Monoclinic H4CoO2F2 from first principles

This crystal was derived from H4CuO2F2 (C2/m) by replacing Cu by Ni, then replacing Ni by Co.

r2SCAN+rVV10: meta-GGA DFT (VASP), gave the structure
HSE06: hybrid DFT (Quantum ESPRESSO), at the r2SCAN+rVV10 geometry

Computing times, on virtual CPUs of a shared Intel Xeon server
Method | k-points | One run
r2SCAN+rVV10 (VASP) | 5×5×8 | not given
r2SCAN (VASP) | 5×5×8 | not given
r2SCAN+SOC (VASP) | 5×5×8 | not given
PBE0-1/3 (VASP) | 3×3×5 | not given
HSE06 (Quantum ESPRESSO) | 3×3×5 | 75 min on 16 CPUs
PBEsol+DMFT (w2dynamics) | 14×8×8 | not given
One run is the wall time to compute the 9-atom cell from scratch, at fixed geometry with those k-points, plus any analysis of its bands, orbitals and charges, which differs between methods. DMFT's k-points and times are for primitive cells, which can have fewer atoms, and one run covers its bands and all the iterations of its loop.

The HSE06 k-mesh misses a band edge, which was reached by a step of 0.08 eV along the r2SCAN+rVV10 bands. The spins were started parallel, and another order may lie lower.

The crystal is monoclinic (C2/m). Its primitive cell in JSON:
{"lattice_angstrom": [[3.1586, -3.7454, 0.2996], [3.1586, 3.7454, 0.2996], [-0.8483, 0.0, 2.9482]], "species": ["H", "H", "H", "H", "O", "O", "F", "F", "Co"], "fractional": [[0.7672, 0.4494, 0.1801], [0.2328, 0.5506, 0.8199], [0.5506, 0.2328, 0.8199], [0.4494, 0.7672, 0.1801], [0.7356, 0.2644, 0.0], [0.2644, 0.7356, 0.0], [0.2268, 0.2268, 0.5914], [0.7732, 0.7732, 0.4086], [0.0, 0.0, 0.0]]}

Property | r2SCAN+rVV10 | HSE06
Band gap (eV) | 1.55 | 4.08
Formation energy (eV/atom) | −1.493 | n/a
Spin moment per atom (μB) | 0.33 | 0.33
Volume per atom (Å³) | 7.96 | n/a

In r2SCAN+rVV10 the valence edge is mainly Co d; the conduction edge is mainly Co d. PBE0-1/3 typically makes a semiconductor's gap 1.1 eV too wide. The hybrid PBE0-1/3 in the program VASP disagrees on the band gap, giving 7.30 eV. BEEF-vdW in the program VASP disagrees on the volume per atom, giving 9.21 Å³. The Bethe-Salpeter method HSE06+BSE in the program VASP has no result, as its attraction between an electron and a hole came out nearly as large as the gap, or larger. Dynamical mean-field theory (PBEsol+DMFT in w2dynamics; U = 8.1 eV and J = 0.88 eV on Co d; a static U of 12 eV on F p and 8 eV on O p) describes the paramagnet at 600 K. Such results depend on U and J, and a gap is typically 0.6 eV off. The paramagnet is an insulator, whose states are 98% Co d just below the gap and 95% just above. It has a gap of about 5.3 eV and unscreened d moments of up to 2.9 μB.